Relaxed structures: MnP

Superlattices of MnP and MnAs were built with (010) interfaces. Each has n planes of P and then n of As, and n was varied. Each stands free: its atoms and lattice relaxed, so the two kinds of layer share one in-plane lattice. The two pure crystals are given unstrained, in the same structure.

Mn2AsP (Pmc21), 1 + 1 superlattice, spin-polarized, relaxed in PBEsol (VASP):
{"group": "Pmc2_1", "cell": {"a": 3.238, "b": 5.896, "c": 5.269}, "sites": [["As", "2b", 0.5, 0.1762, 0.8118], ["Mn", "2a", 0, 0.0619, 0.4992], ["Mn", "2b", 0.5, 0.4477, 0.4926], ["P", "2a", 0, 0.3281, 0.1963]]}

Mn2AsP (Pmc21), 3 + 3 superlattice, spin-polarized, relaxed in PBEsol (VASP):
{"group": "Pmc2_1", "cell": {"a": 9.66, "b": 5.889, "c": 5.246}, "sites": [["As", "2a", 0, 0.1584, 0.1976], ["As", "4c", 0.1766, 0.3313, 0.808], ["Mn", "2a", 0, 0.4445, 0.5034], ["Mn", "2b", 0.5, 0.0517, 0.4948], ["Mn", "4c", 0.1878, 0.0529, 0.4941], ["Mn", "4c", 0.3535, 0.4438, 0.5036], ["P", "2b", 0.5, 0.3094, 0.8137], ["P", "4c", 0.3434, 0.1842, 0.1895]]}
